Relaxed structures: Li2FeNiO4

One point defect at a time was put into Li2FeNiO4: Li vacancy (site 1 of 2); Fe-on-Li antisite (site 1 of 2). The perfect cell has 32 atoms. Its lattice was held, and the atoms relaxed.

A neutral Li vacancy (site 1 of 2) in Li2FeNiO4 (I-4m2), 32-atom cell, spin-polarized, relaxed in LDA:
{"group": "I-42m", "cell": {"a": 5.548, "c": 16.048}, "sites": [["Fe", "8i", 0.2467, 0.2467, 0.3769], ["Li", "2a", 0, 0, 0], ["Li", "4d", 0, 0.5, 0.25], ["Li", "8i", 0.2473, 0.2473, 0.6189], ["Ni", "4c", 0, 0.5, 0], ["Ni", "4e", 0, 0, 0.2489], ["O", "4e", 0, 0, 0.1325], ["O", "4e", 0, 0, 0.3638], ["O", "8h", 0, 0.5, 0.1167], ["O", "8i", 0.245, 0.245, 0.9892], ["O", "8i", 0.2499, 0.2499, 0.2617]]}

A neutral Fe-on-Li antisite (site 1 of 2) in Li2FeNiO4 (I-4m2), 32-atom cell, spin-polarized, relaxed in LDA:
{"group": "I-42m", "cell": {"a": 5.548, "c": 16.048}, "sites": [["Fe", "2b", 0, 0, 0.5], ["Fe", "8i", 0.2482, 0.2482, 0.875], ["Li", "2a", 0, 0, 0], ["Li", "4d", 0, 0.5, 0.25], ["Li", "8i", 0.2478, 0.2478, 0.13], ["Ni", "4c", 0, 0.5, 0], ["Ni", "4e", 0, 0, 0.2488], ["O", "4e", 0, 0, 0.1268], ["O", "4e", 0, 0, 0.3789], ["O", "8h", 0, 0.5, 0.118], ["O", "8i", 0.2408, 0.2408, 0.4952], ["O", "8i", 0.2491, 0.2491, 0.2597]]}
